Crystal record: Ta3VS10 (Amm2)

This crystal was derived from Ta3VO10 (Amm2; itself made from Ta2O5 by substitution) by replacing O by S.

How was it computed?
r2SCAN: meta-GGA DFT (VASP), gave the structure
PBEsol: plane-wave DFT (Quantum ESPRESSO), relaxed for itself
PET-MAD-S 1.6: machine-learned potential, relaxed for itself

Computing times, on virtual CPUs of a shared server
Method | k-points | One run
r2SCAN (VASP) | 3×4×4 | not given
r2SCAN (GPAW) | 3×4×4 | 9.1 min on 8 CPUs
PBEsol (Quantum ESPRESSO) | 3×4×4 | not given
SCAN (GPAW) | 3×4×4 | 13 min on 8 CPUs
PET-MAD-S 1.6 | n/a | under 1 s on 1 CPU
One run is the wall time to compute the 14-atom cell from scratch, at fixed geometry with those k-points, plus any analysis of its bands, orbitals and charges, which differs between methods.

A machine-learned potential finds that this structure, once disturbed, distorts and gains at least 70 meV per atom. The formation energy's elemental references include the S8 molecule.

Where are the atoms?
The crystal is orthorhombic (Amm2). Its primitive cell in extended XYZ format, in Å:
14
Lattice="0 8.2879 0 5.6285 0 4.1647 5.6285 0 -4.1647" pbc="T T T"
S 11.205 0 0
S 3.863 6.577 0
S 3.863 1.711 0
S 7.463 0 1.774
S 7.463 0 -1.774
S 5.732 4.144 0
S 9.236 2.455 0
S 9.236 5.833 0
S 7.543 4.144 -2.422
S 7.543 4.144 2.422
V 7.924 4.144 0
Ta 2.389 0 0
Ta 8.896 0 0
Ta 3.329 4.144 0

What is known of its stability?
At 0 K, PET-MAD-S 1.6 finds it unstable, with imaginary vibration at the zone centre (down to 62i cm⁻¹).

What does the calculation predict?
Property | r2SCAN | PBEsol | PET-MAD-S 1.6
Band gap (eV) | 0.60 | 0.32 | n/a
Formation energy (eV/atom) | −0.710 | −0.560 | n/a
Volume per atom (Å³) | 27.75 | 27.09 | 27.73

In r2SCAN the gap is nearly direct; the valence edge is mainly S p; the conduction edge is mainly V d and Ta d.